Relaxed structures from a DFT study of B on O's site in Si2ON2 (Cmc21)

They can include metastable forms and reference structures, such as a clean host or a free molecule. Learned potentials proposed many of the starting structures, and made any amorphous part.

A periodic cell (BN32O15Si32, charge -2, atomic moments summing to 0.4 μB), relaxed in r2SCAN:
80
Lattice="8.8846 -5.5009 0 -8.8846 -5.5009 0 0 -5.5009 -9.712" pbc="T T T"
O 4.394 -12.55 -9.574
O -4.408 -12.538 -9.573
Si -7.316 -10.213 -9.615
Si 7.292 -10.198 -9.642
O 0.001 -9.841 -9.507
N -6.82 -11.764 -8.983
N -1.905 -11.712 -8.982
N 1.897 -11.723 -8.975
N 6.807 -11.746 -9.004
N -6.216 -8.974 -8.978
N -2.542 -8.967 -8.995
N 2.548 -8.983 -8.984
N 6.2 -8.961 -8.987
B -0.019 -15.584 -8.644
Si 1.438 -6.209 -7.387
Si -1.376 -6.146 -7.432
Si -1.575 -11.823 -7.298
Si 1.563 -11.838 -7.292
Si -5.954 -9.077 -7.286
Si 5.956 -9.068 -7.292
Si -2.817 -9.002 -7.29
Si 2.828 -9.031 -7.281
O -0.007 -12.144 -7.009
O 4.39 -9.351 -6.964
O -4.381 -9.335 -6.973
O 0.012 -6.834 -6.842
N -1.923 -10.3 -6.559
N -2.428 -7.497 -6.592
N 2.449 -7.527 -6.569
N 2.5 -13.063 -6.54
N -2.518 -13.046 -6.549
N -6.826 -10.328 -6.502
N 1.926 -10.318 -6.549
N 6.84 -10.307 -6.508
Si -1.576 -10.17 -4.88
Si 1.575 -10.182 -4.871
Si -5.992 -7.42 -4.87
Si -2.824 -7.396 -4.941
Si 2.831 -7.415 -4.915
Si 5.993 -7.415 -4.874
Si -1.586 -4.665 -4.889
Si 1.591 -4.674 -4.883
O -4.414 -7.11 -4.652
O 0.004 -4.349 -4.679
O 0 -9.899 -4.608
O 4.415 -7.115 -4.634
N -1.983 -11.668 -4.111
N 1.981 -11.678 -4.099
N -6.392 -8.924 -4.111
N -2.468 -8.908 -4.135
N 2.466 -8.924 -4.118
N 6.396 -8.918 -4.116
N -1.945 -6.164 -4.111
N 1.943 -6.176 -4.104
Si -2.833 -9.081 -2.456
Si -1.581 -6.32 -2.452
Si -2.891 -3.579 -2.459
Si 2.884 -3.586 -2.452
Si 2.825 -9.098 -2.437
Si -7.314 -6.333 -2.42
Si 1.574 -6.331 -2.445
Si 7.301 -6.323 -2.431
O -0.008 -12.204 -2.253
O -4.42 -9.397 -2.235
O 4.416 -9.405 -2.232
O -0.005 -6.606 -2.192
N -1.923 -10.313 -1.683
N 1.916 -10.33 -1.659
N -6.381 -7.593 -1.695
N -2.463 -7.578 -1.695
N 2.445 -7.593 -1.685
N 6.363 -7.582 -1.707
N -1.97 -4.82 -1.689
N 1.973 -4.833 -1.682
Si 2.844 -7.46 -0.018
Si -2.857 -7.445 -0.025
Si -1.582 -4.683 -0.018
Si 1.582 -4.692 -0.012
Si -2.936 -1.956 -0.037
Si 2.927 -1.966 -0.028

A periodic cell (BN32O15Si32, charge -2, atomic moments summing to 0.4 μB), relaxed in r2SCAN:
80
Lattice="8.8846 -5.5009 0 -8.8846 -5.5009 0 0 -5.5009 -9.712" pbc="T T T"
Si -1.583 -10.189 -9.711
Si 1.583 -10.189 -9.711
O -4.433 -12.509 -9.559
O 4.433 -12.508 -9.562
Si -7.305 -10.159 -9.621
Si 7.306 -10.159 -9.621
O 0 -9.858 -9.475
N -6.863 -11.737 -8.984
N -1.924 -11.713 -8.963
N 1.924 -11.713 -8.964
N 6.863 -11.737 -8.983
N -6.142 -8.966 -8.977
N -2.535 -8.962 -8.973
N 2.534 -8.962 -8.973
N 6.143 -8.967 -8.977
B 0.001 -15.387 -8.697
Si -1.46 -6.193 -7.371
Si 1.457 -6.191 -7.373
Si -1.569 -11.833 -7.285
Si 1.569 -11.833 -7.286
Si -5.939 -9.069 -7.28
Si 5.938 -9.069 -7.28
Si -2.817 -9.02 -7.272
Si 2.815 -9.019 -7.272
O -0.001 -12.143 -7.005
O -4.373 -9.337 -6.931
O 4.371 -9.337 -6.932
O -0.001 -6.76 -6.871
N -2.434 -7.514 -6.558
N 2.433 -7.512 -6.559
N -2.51 -13.056 -6.533
N 2.51 -13.055 -6.533
N -6.809 -10.32 -6.49
N -1.914 -10.307 -6.542
N 1.913 -10.307 -6.542
N 6.808 -10.32 -6.489
Si -1.573 -10.17 -4.861
Si 1.573 -10.169 -4.861
Si -6.001 -7.414 -4.86
Si -2.836 -7.402 -4.903
Si 2.836 -7.401 -4.905
Si 6.001 -7.414 -4.859
Si -1.591 -4.668 -4.875
Si 1.591 -4.667 -4.875
O 0 -4.356 -4.688
O 0 -9.876 -4.588
O -4.423 -7.106 -4.631
O 4.422 -7.107 -4.631
N -1.974 -11.668 -4.096
N 1.974 -11.667 -4.097
N -6.407 -8.914 -4.098
N -2.478 -8.914 -4.115
N 2.477 -8.913 -4.115
N 6.407 -8.914 -4.098
N -1.947 -6.166 -4.091
N 1.947 -6.166 -4.091
Si -2.849 -9.084 -2.433
Si 2.848 -9.083 -2.434
Si -7.305 -6.309 -2.412
Si -1.578 -6.329 -2.43
Si 1.577 -6.329 -2.431
Si 7.305 -6.31 -2.412
Si -2.869 -3.574 -2.439
Si 2.869 -3.574 -2.439
O 0 -12.163 -2.235
O -4.438 -9.39 -2.226
O 4.438 -9.388 -2.227
O -0.001 -6.625 -2.186
N -1.952 -10.316 -1.661
N 1.952 -10.316 -1.661
N -6.393 -7.581 -1.685
N -2.477 -7.577 -1.675
N 2.475 -7.577 -1.676
N 6.394 -7.582 -1.685
N -1.958 -4.823 -1.672
N 1.956 -4.822 -1.672
Si -2.885 -7.443 -0.007
Si 2.885 -7.443 -0.008
Si -2.902 -1.941 -0.017
Si 2.902 -1.941 -0.017

A periodic cell (BN32O15Si32, charge -3), relaxed in r2SCAN:
80
Lattice="8.8846 -5.5009 0 -8.8846 -5.5009 0 0 -5.5009 -9.712" pbc="T T T"
Si -2.879 -12.98 -9.709
Si 2.895 -12.983 -9.711
Si -1.58 -10.202 -9.699
Si 1.599 -10.207 -9.7
O -4.424 -12.5 -9.554
O 4.438 -12.5 -9.55
Si -7.414 -10.132 -9.589
Si 7.434 -10.128 -9.588
O 0.01 -9.872 -9.476
N -6.882 -11.743 -8.984
N -1.921 -11.729 -8.957
N 1.933 -11.735 -8.958
N 6.897 -11.735 -8.984
N -6.06 -9.026 -9.011
N -2.527 -8.964 -8.968
N 2.547 -8.971 -8.969
N 6.082 -9.022 -9.008
B 0.009 -15.141 -8.604
Si -1.456 -6.195 -7.372
Si 1.48 -6.204 -7.37
Si -1.559 -11.851 -7.283
Si 1.57 -11.857 -7.285
Si -5.948 -9.092 -7.307
Si 5.962 -9.088 -7.305
Si -2.821 -9.029 -7.269
Si 2.838 -9.037 -7.269
O 0.005 -12.06 -6.933
O -4.375 -9.316 -6.916
O 4.392 -9.325 -6.914
O 0.01 -6.732 -6.866
N -2.411 -7.531 -6.552
N 2.43 -7.538 -6.551
N -2.488 -13.08 -6.533
N 2.498 -13.085 -6.533
N -6.765 -10.357 -6.473
N -1.942 -10.326 -6.538
N 1.958 -10.333 -6.539
N 6.787 -10.348 -6.474
Si -1.572 -10.188 -4.866
Si 1.587 -10.192 -4.867
Si -5.996 -7.436 -4.865
Si -2.822 -7.417 -4.901
Si 2.841 -7.423 -4.899
Si 6.013 -7.433 -4.863
Si -1.586 -4.683 -4.874
Si 1.606 -4.687 -4.873
O 0.011 -4.378 -4.695
O 0.008 -9.9 -4.619
O -4.414 -7.129 -4.641
O 4.431 -7.13 -4.636
N -1.971 -11.682 -4.093
N 1.989 -11.687 -4.093
N -6.401 -8.93 -4.09
N -2.455 -8.923 -4.108
N 2.475 -8.93 -4.108
N 6.421 -8.926 -4.089
N -1.943 -6.178 -4.08
N 1.959 -6.184 -4.082
Si -2.818 -9.105 -2.421
Si 2.837 -9.109 -2.421
Si -7.303 -6.323 -2.405
Si -1.575 -6.338 -2.418
Si 1.591 -6.341 -2.419
Si 7.318 -6.318 -2.405
Si -2.87 -3.581 -2.43
Si 2.889 -3.585 -2.431
O 0.007 -12.225 -2.26
O -4.416 -9.411 -2.237
O 4.436 -9.415 -2.237
O 0.008 -6.618 -2.185
N -1.897 -10.32 -1.66
N 1.916 -10.325 -1.66
N -6.374 -7.59 -1.68
N -2.477 -7.585 -1.673
N 2.493 -7.589 -1.675
N 6.386 -7.586 -1.68
N -1.955 -4.829 -1.663
N 1.975 -4.834 -1.664
Si -2.891 -1.927 -0.005
Si 2.908 -1.933 -0.005

A periodic cell (BN64O31Si64, charge -3), relaxed in r2SCAN:
160
Lattice="-8.8846 0 9.712 8.8846 0 9.712 -8.8846 11.0019 0" pbc="T T T"
N -6.373 7.583 0.739
Si -2.934 1.92 2.386
Si -1.567 4.649 2.41
Si -6.035 7.473 2.418
Si -10.432 10.256 2.371
Si -7.337 10.256 2.371
O -4.459 7.141 2.667
O -8.885 9.891 2.742
N -2.066 0.671 3.209
N 2.066 0.671 3.209
N -2.502 3.427 3.168
N -6.942 6.214 3.18
N -6.422 8.965 3.17
Si -1.586 0.841 4.826
Si 1.586 0.841 4.826
Si -2.862 3.581 4.834
Si -1.578 6.337 4.832
Si -11.735 9.107 4.831
Si -6.034 9.108 4.83
Si -6.01 3.593 4.862
Si -7.309 6.347 4.856
O 0 1.144 5.039
O -4.434 3.919 5.091
O -8.884 6.663 5.098
O -4.451 9.407 5.086
N -6.383 2.088 5.607
N -2.466 2.095 5.618
N 2.466 2.096 5.618
N -6.927 4.843 5.613
N -1.947 4.833 5.6
N -6.396 7.596 5.608
N -2.497 7.58 5.601
N -10.828 10.342 5.622
N -6.941 10.342 5.622
Si -6.02 1.919 7.302
Si -2.858 1.945 7.28
Si 2.858 1.946 7.28
Si -7.301 4.672 7.293
Si -1.575 4.693 7.271
Si 1.575 4.694 7.271
Si -11.746 7.439 7.281
Si -6.023 7.44 7.28
Si -2.868 7.452 7.279
Si -10.458 10.198 7.286
Si -7.311 10.198 7.286
Si -1.573 10.224 7.313
O -4.424 1.625 7.491
O 4.424 1.625 7.491
O -8.885 4.383 7.485
O 0 4.383 7.51
O -4.446 7.122 7.51
O -8.884 9.879 7.539
N -6.92 0.698 8.042
N -1.938 0.703 8.05
N 1.938 0.704 8.05
N -2.465 3.443 8.044
N 2.467 3.444 8.044
N -6.338 3.46 8.026
N -10.828 6.197 8.04
N -6.941 6.197 8.039
N -1.951 6.198 8.03
N 1.95 6.199 8.03
N -11.365 8.946 8.04
N -6.403 8.946 8.04
N -2.502 8.949 8.031
Si -1.579 0.857 9.724
Si 1.58 0.857 9.724
Si -5.951 3.555 9.715
Si -2.86 3.623 9.711
Si 2.861 3.624 9.711
Si 5.952 3.556 9.716
Si -10.465 6.308 9.719
Si -7.303 6.308 9.719
Si -1.573 6.36 9.704
Si 1.573 6.361 9.703
Si -14.905 9.127 9.71
Si -11.742 9.088 9.712
Si -6.027 9.088 9.712
Si -2.864 9.128 9.71
Si -7.437 1.008 9.796
Si 7.437 1.008 9.797
O -4.396 4.084 9.894
O 4.397 4.085 9.895
O 0 6.706 9.93
O -13.308 9.402 9.934
O -4.46 9.402 9.933
O 0 1.184 9.969
O -8.884 6.627 9.961
N -5.975 2.002 10.403
N 5.975 2.002 10.403
N -15.803 10.345 10.447
N -1.966 10.345 10.447
B -8.885 1.866 10.48
N -2.51 2.101 10.479
N 2.51 2.102 10.479
N -10.867 4.814 10.468
N -6.901 4.814 10.468
N -1.893 4.839 10.463
N 1.893 4.839 10.463
N -11.367 7.581 10.468
N -6.402 7.581 10.468
N -2.512 7.583 10.451
N -10.821 10.339 10.47
N -6.948 10.34 10.47
Si -5.951 1.92 12.098
Si -7.317 4.65 12.122
Si -1.566 4.708 12.143
Si 1.565 4.708 12.143
Si -11.765 7.433 12.137
Si -6.004 7.433 12.137
Si -2.85 7.473 12.13
Si -10.454 10.188 12.146
Si -7.316 10.189 12.146
Si -2.853 1.95 12.166
Si 2.854 1.951 12.166
O 0 4.382 12.412
O -4.426 7.141 12.38
O -8.884 9.831 12.377
O -4.388 1.64 12.545
O 4.388 1.641 12.545
O -8.884 4.508 12.491
N -1.9 0.706 12.893
N 1.901 0.706 12.893
N -6.381 3.428 12.88
N -2.475 3.466 12.902
N 2.476 3.467 12.901
N -10.867 6.18 12.885
N -6.902 6.18 12.885
N -1.942 6.214 12.892
N -11.387 8.949 12.892
N -6.382 8.949 12.892
N -2.462 8.965 12.882
Si -6.022 3.582 14.546
Si -7.307 6.337 14.544
Si -1.572 0.842 14.585
Si 1.573 0.842 14.585
Si -2.874 3.593 14.574
Si -1.576 6.347 14.568
Si -11.756 9.097 14.57
Si -6.013 9.097 14.57
O 0.001 1.168 14.829
O -4.45 3.918 14.803
O -8.884 6.667 14.784
O -4.433 9.407 14.798
N -2.5 2.088 15.32
N -6.937 4.834 15.313
N -1.958 4.843 15.325
N -6.387 7.58 15.313
N -2.489 7.596 15.32
N -10.832 10.332 15.322
N -6.936 10.332 15.322
Si -2.864 1.919 17.014
Si -1.584 4.672 17.006
Si -6.016 7.452 16.991
Si -7.312 10.224 17.025
O -4.438 7.122 17.222
O -8.885 9.841 17.195
N -2.547 3.46 17.738
N -6.381 8.949 17.743
N -1.965 0.697 17.754

A periodic cell (BN64O31Si64, charge -1, atomic moments summing to 0.8 μB), relaxed in r2SCAN:
160
Lattice="-8.8846 0 9.712 8.8846 0 9.712 -8.8846 11.0019 0" pbc="T T T"
N -6.374 7.569 0.744
Si -2.965 1.928 2.427
Si -1.577 4.661 2.413
Si -6.019 7.444 2.421
Si -7.306 10.21 2.393
O -4.445 7.117 2.673
O -8.885 9.903 2.664
N -2.005 0.695 3.168
N 2.005 0.695 3.169
N -2.52 3.436 3.168
N -6.94 6.202 3.183
N -6.402 8.948 3.175
Si -1.58 0.84 4.823
Si 1.58 0.84 4.823
Si -2.87 3.587 4.843
Si -1.574 6.338 4.837
Si -11.748 9.091 4.843
Si -6.021 9.092 4.843
Si -6.016 3.587 4.852
Si -7.311 6.336 4.858
O 0 1.146 5.04
O -4.442 3.913 5.095
O -8.884 6.658 5.102
O -4.445 9.41 5.091
N -6.379 2.076 5.601
N -2.471 2.089 5.602
N 2.471 2.089 5.602
N -6.938 4.827 5.612
N -1.946 4.831 5.595
N -6.391 7.583 5.607
N -2.502 7.574 5.596
N -10.832 10.338 5.602
N -6.937 10.337 5.603
Si -5.982 1.926 7.274
Si -2.833 1.94 7.273
Si 2.833 1.941 7.273
Si -7.307 4.663 7.288
Si -1.57 4.691 7.267
Si 1.57 4.692 7.267
Si -11.746 7.427 7.281
Si -6.023 7.428 7.281
Si -2.872 7.432 7.271
Si -10.456 10.185 7.273
Si -7.314 10.185 7.273
Si -1.585 10.199 7.299
O -4.402 1.635 7.494
O 4.401 1.635 7.494
O -8.885 4.345 7.516
O 0 4.378 7.501
O -4.447 7.11 7.516
O -8.885 9.855 7.509
N -6.832 0.666 8.037
N -1.927 0.691 8.038
N 1.927 0.691 8.038
N -6.353 3.439 8.036
N -2.454 3.437 8.037
N 2.454 3.438 8.037
N -10.827 6.181 8.037
N -6.942 6.18 8.037
N -1.95 6.191 8.031
N 1.95 6.191 8.031
N -11.37 8.938 8.03
N -6.399 8.938 8.03
N -2.495 8.928 8.033
Si -1.573 0.84 9.715
Si 1.573 0.84 9.715
Si -7.206 0.912 9.74
Si 7.205 0.912 9.74
Si -5.925 3.589 9.706
Si -2.833 3.607 9.705
Si 2.833 3.608 9.705
Si 5.924 3.59 9.706
Si -10.462 6.311 9.712
Si -7.307 6.31 9.712
Si -1.566 6.347 9.703
Si 1.566 6.347 9.703
Si -14.884 9.084 9.703
Si -11.739 9.08 9.703
Si -6.03 9.08 9.702
Si -2.885 9.085 9.703
O -4.376 4.062 9.897
O 4.376 4.063 9.898
O 0 6.716 9.934
O -13.307 9.401 9.931
O -4.462 9.401 9.931
O 0 1.177 9.968
O -8.884 6.615 9.967
B -8.885 1.598 10.146
N -6.04 2.045 10.441
N 6.039 2.045 10.441
N -2.511 2.082 10.47
N 2.511 2.083 10.47
N -10.855 4.8 10.458
N -6.915 4.8 10.458
N -1.884 4.827 10.462
N 1.883 4.827 10.462
N -11.37 7.572 10.462
N -6.398 7.572 10.462
N -2.511 7.569 10.456
N -15.764 10.332 10.458
N -10.821 10.327 10.464
N -6.948 10.326 10.464
N -2.005 10.332 10.458
Si -5.92 1.928 12.139
Si -7.308 4.661 12.125
Si -1.561 4.698 12.143
Si 1.56 4.698 12.143
Si -11.756 7.43 12.133
Si -6.014 7.43 12.133
Si -2.866 7.444 12.133
Si -10.448 10.177 12.138
Si -7.322 10.177 12.138
Si -1.579 10.21 12.105
Si -2.832 1.935 12.159
Si 2.832 1.936 12.159
O -8.885 4.374 12.391
O 0 4.369 12.424
O -4.439 7.117 12.385
O -8.885 9.811 12.377
O -4.374 1.603 12.531
O 4.374 1.603 12.531
N -1.888 0.694 12.891
N 1.888 0.694 12.891
N -6.365 3.436 12.88
N -2.479 3.455 12.893
N 2.48 3.455 12.893
N -10.833 6.182 12.878
N -6.936 6.182 12.878
N -1.944 6.202 12.894
N -11.389 8.945 12.886
N -6.38 8.945 12.886
N -2.482 8.948 12.887
Si -7.31 6.338 14.549
Si -1.566 0.833 14.579
Si 1.566 0.832 14.579
Si -6.014 3.587 14.555
Si -2.869 3.587 14.564
Si -1.573 6.336 14.57
Si -11.755 9.089 14.563
Si -6.013 9.09 14.563
O -4.442 3.913 14.807
O -8.884 6.664 14.795
O -4.439 9.41 14.803
O 0 1.167 14.85
N -2.505 2.076 15.313
N -6.938 4.831 15.308
N -1.947 4.827 15.324
N -6.383 7.574 15.308
N -2.493 7.582 15.319
N -10.826 10.322 15.32
N -6.943 10.322 15.32
Si -2.903 1.927 16.985
Si -1.578 4.663 17
Si -6.012 7.432 16.983
Si -7.3 10.199 17.011
O -4.437 7.109 17.228
O -8.885 9.912 17.239
N -2.053 0.666 17.749
N -2.533 3.439 17.748
N -6.389 8.928 17.745

A periodic cell (BN64O31Si64, charge +1), relaxed in r2SCAN:
160
Lattice="-8.8846 0 9.712 8.8846 0 9.712 -8.8846 11.0019 0" pbc="T T T"
N -6.373 7.546 0.762
Si -2.875 1.935 2.436
Si -6.005 7.418 2.438
Si -7.287 10.172 2.428
O -8.883 9.865 2.567
O -4.429 7.105 2.673
N -1.936 0.691 3.167
N 1.939 0.691 3.167
N -2.502 3.449 3.166
N -6.941 6.185 3.184
N -6.376 8.931 3.193
Si -1.568 0.824 4.838
Si 1.572 0.824 4.838
Si -6 3.593 4.83
Si -2.854 3.597 4.842
Si -1.564 6.338 4.835
Si -7.31 6.339 4.856
Si -5.979 9.087 4.858
O 0.002 1.095 5.091
O -4.43 3.907 5.093
O -8.882 6.671 5.112
O -4.402 9.434 5.109
N -6.347 2.069 5.582
N -2.423 2.104 5.587
N 2.427 2.105 5.587
N -6.941 4.817 5.596
N -1.947 4.844 5.599
N -6.354 7.569 5.6
N -2.487 7.575 5.6
N -10.86 10.331 5.6
N -6.904 10.331 5.6
Si -5.863 1.984 7.224
Si -2.736 1.963 7.264
Si 2.74 1.964 7.263
Si -7.307 4.674 7.269
Si -1.561 4.701 7.266
Si 1.564 4.702 7.266
Si -11.763 7.431 7.275
Si -6.002 7.432 7.275
Si -2.842 7.418 7.27
Si -10.446 10.172 7.26
Si -7.319 10.173 7.261
Si -1.715 10.261 7.3
O -4.306 1.738 7.468
O 4.31 1.74 7.467
O -8.882 4.354 7.529
O 0.002 4.393 7.483
O -4.419 7.163 7.537
O -8.883 9.811 7.466
N -6.507 0.63 8.015
N 6.51 0.628 8.015
N -1.882 0.686 8.027
N 1.886 0.687 8.027
N -6.372 3.432 8.018
N 2.411 3.448 8.05
N -10.847 6.18 8.022
N -6.917 6.18 8.023
N -1.941 6.187 8.041
N 1.944 6.188 8.041
N -11.358 8.933 8.022
N -6.407 8.934 8.022
N -2.407 3.447 8.05
N -2.378 8.897 8.057
Si -7.052 0.784 9.643
Si 7.055 0.784 9.642
Si -1.559 0.83 9.71
Si 1.565 0.831 9.71
Si -5.987 3.604 9.69
Si -2.837 3.582 9.704
Si 2.842 3.583 9.703
Si -10.456 6.33 9.691
Si -7.309 6.33 9.691
Si -1.564 6.323 9.714
Si 1.568 6.323 9.714
Si -14.872 9.03 9.714
Si -2.892 9.03 9.714
Si -11.724 9.073 9.689
Si -6.041 9.074 9.689
O -4.414 3.925 9.914
O 4.418 3.927 9.912
O -8.882 6.645 9.921
O 0.002 6.686 9.947
O -13.305 9.367 9.875
O -4.459 9.367 9.875
O 0.003 1.161 10
N -10.835 4.824 10.447
N -6.93 4.824 10.447
N -6.363 2.099 10.47
N -2.503 2.063 10.457
N 2.509 2.064 10.457
N 6.366 2.099 10.47
N -1.914 4.816 10.469
N 1.919 4.816 10.468
N -2.507 7.546 10.475
N -11.367 7.572 10.457
N -6.398 7.573 10.457
N -15.686 10.311 10.502
N -10.828 10.323 10.458
N -6.936 10.323 10.458
N -2.078 10.312 10.502
Si -6.006 1.936 12.148
Si -2.869 1.924 12.131
Si 2.873 1.925 12.131
Si -10.454 4.68 12.118
Si -7.311 4.68 12.118
Si -1.564 4.677 12.142
Si 1.567 4.677 12.142
Si -11.742 7.428 12.127
Si -6.023 7.428 12.127
Si -10.451 10.18 12.128
Si -7.314 10.18 12.128
Si -1.594 10.172 12.14
Si -2.876 7.417 12.15
O -4.439 1.592 12.39
O 4.443 1.592 12.391
O -8.883 4.339 12.352
O 0.002 4.347 12.414
O -4.452 7.104 12.385
O -8.882 9.853 12.379
N -1.936 0.685 12.893
N 1.94 0.685 12.893
N -2.505 3.438 12.877
N 2.509 3.439 12.877
N -6.378 3.45 12.878
N -10.811 6.191 12.876
N -6.954 6.191 12.876
N -1.94 6.185 12.896
N -11.369 8.938 12.887
N -6.394 8.939 12.887
N -2.505 8.931 12.905
Si -2.88 3.593 14.543
Si -7.316 6.338 14.547
Si -1.56 0.854 14.558
Si 1.564 0.855 14.558
Si -6.026 3.598 14.554
Si -1.57 6.339 14.568
Si -11.723 9.079 14.557
Si -6.041 9.08 14.557
Si -2.901 9.086 14.571
O 0.002 1.222 14.826
O -4.45 3.907 14.806
O -8.883 6.676 14.807
O -4.478 9.434 14.822
N -2.534 2.068 15.295
N -6.933 4.845 15.311
N -1.938 4.817 15.308
N -6.394 7.575 15.312
N -2.527 7.569 15.312
N -10.732 10.305 15.321
N -7.033 10.306 15.321
Si -3.017 1.983 16.936
Si -1.572 4.673 16.981
Si -6.039 7.418 16.982
Si -7.166 10.261 17.013
O -4.462 7.162 17.25
O -8.883 10.561 17.624
N -2.507 3.43 17.73
N -6.501 8.898 17.768
B 0.002 0.477 18.802
Si -2.893 3.604 19.401

A periodic cell (BN64O31Si64, charge +3), relaxed in r2SCAN:
160
Lattice="-8.8846 0 9.712 8.8846 0 9.712 -8.8846 11.0019 0" pbc="T T T"
N -2.34 2.08 0.762
N -6.409 7.558 0.764
Si -2.826 1.932 2.426
Si -1.566 4.688 2.425
Si -5.998 7.403 2.439
Si -10.392 10.134 2.518
Si -7.377 10.134 2.518
O -4.434 7.093 2.682
O -8.885 9.712 2.896
N -1.888 0.671 3.143
N 1.888 0.671 3.143
N -6.318 8.962 3.144
N -2.486 3.434 3.179
N -6.95 6.189 3.184
Si -1.57 0.828 4.863
Si 1.571 0.828 4.863
Si -6.009 3.594 4.856
Si -2.871 3.582 4.853
Si -7.313 6.346 4.861
Si -1.561 6.317 4.853
Si -5.962 9.1 4.858
O 0 1.155 5.096
O -4.439 3.913 5.106
O -8.884 6.679 5.115
O -4.391 9.448 5.12
N -6.376 2.075 5.619
N -2.517 2.059 5.597
N 2.518 2.059 5.597
N -6.942 4.832 5.613
N -1.933 4.811 5.61
N -6.357 7.588 5.596
N -2.491 7.559 5.613
N -10.843 10.32 5.597
N -6.926 10.32 5.597
Si -2.876 1.913 7.282
Si 2.876 1.913 7.281
Si -5.997 1.973 7.281
Si -1.569 4.649 7.283
Si 1.569 4.649 7.283
Si -10.448 4.707 7.283
Si -7.321 4.707 7.283
Si -11.763 7.444 7.282
Si -6.006 7.444 7.282
Si -2.875 7.373 7.266
Si -10.46 10.17 7.282
Si -7.309 10.17 7.282
Si -1.676 10.214 7.341
O 0 4.325 7.548
O -8.885 4.355 7.547
O -4.438 7.094 7.546
O -8.885 9.817 7.507
O -4.454 1.573 7.552
O 4.454 1.574 7.551
N -6.998 0.744 8.045
N -1.933 0.684 8.03
N 1.934 0.684 8.03
N -2.524 3.429 8.036
N 2.524 3.429 8.036
N -6.396 3.456 8.046
N -10.816 6.218 8.034
N -6.953 6.218 8.034
N -1.933 6.17 8.04
N 1.933 6.17 8.04
N -2.484 8.908 8.037
N -11.449 8.968 8.043
N -6.32 8.968 8.044
Si -7.58 1.02 9.644
Si 7.58 1.021 9.643
Si -1.573 0.825 9.709
Si 1.574 0.824 9.709
Si -11.728 3.61 9.715
Si -6.042 3.61 9.715
Si -2.88 3.557 9.716
Si 2.88 3.558 9.716
Si -1.564 6.292 9.71
Si 1.564 6.292 9.71
Si -10.457 6.38 9.712
Si -7.311 6.38 9.712
Si -14.943 9.015 9.698
Si -2.825 9.015 9.698
Si -11.827 9.12 9.722
Si -5.941 9.12 9.722
B 0 9.977 9.672
O 0.001 1.11 9.972
O -4.466 3.825 9.995
O 4.466 3.826 9.995
O -8.884 6.714 9.979
O 0 6.69 9.952
O -13.442 9.514 10.006
O -4.326 9.514 10.005
N -16.375 10.198 10.342
N -1.395 10.197 10.342
N -6.546 2.08 10.474
N -2.489 2.062 10.472
N 2.489 2.063 10.472
N -1.956 4.809 10.471
N 1.956 4.809 10.471
N -10.819 4.853 10.462
N -6.951 4.853 10.463
N -11.443 7.598 10.457
N -6.325 7.598 10.457
N -2.476 7.557 10.476
N -10.882 10.334 10.476
N -6.886 10.334 10.476
Si -6.059 1.932 12.138
Si -2.894 1.918 12.136
Si 2.894 1.917 12.137
Si -7.319 4.688 12.137
Si -1.574 4.663 12.148
Si 1.574 4.662 12.149
Si -11.748 7.43 12.146
Si -6.021 7.43 12.146
Si -10.465 10.186 12.138
Si -7.304 10.186 12.138
Si -2.887 7.403 12.151
O -4.487 1.586 12.307
O 4.487 1.585 12.308
O -8.885 4.337 12.371
O 0 4.344 12.385
O -4.451 7.093 12.395
O -8.885 9.9 12.362
N -1.986 0.674 12.925
N 1.987 0.673 12.926
N -6.399 3.434 12.891
N -2.518 3.429 12.895
N 2.518 3.428 12.896
N -10.817 6.19 12.892
N -6.952 6.19 12.892
N -1.934 6.189 12.895
N -11.358 8.932 12.911
N -6.411 8.932 12.911
N -2.567 8.962 12.856
Si -1.563 0.854 14.576
Si 1.564 0.853 14.576
Si -6.013 3.582 14.565
Si -2.875 3.595 14.567
Si -7.323 6.318 14.565
Si -1.571 6.346 14.573
Si -11.713 9.07 14.579
Si -6.056 9.07 14.579
Si -2.922 9.1 14.57
O 0 1.201 14.813
O -4.445 3.913 14.818
O -8.884 6.665 14.827
O -4.493 9.447 14.833
N -2.507 2.075 15.331
N -6.952 4.811 15.322
N -1.942 4.832 15.324
N -6.393 7.559 15.326
N -2.527 7.588 15.308
N -10.726 10.302 15.377
N -7.043 10.302 15.377
Si -2.888 1.973 16.992
Si -6.01 7.373 16.979
Si -7.208 10.214 17.054
O -4.446 7.093 17.259
N -6.4 8.908 17.749
N -1.887 0.744 17.757
N -2.488 3.457 17.758
O -8.885 9.9 17.948
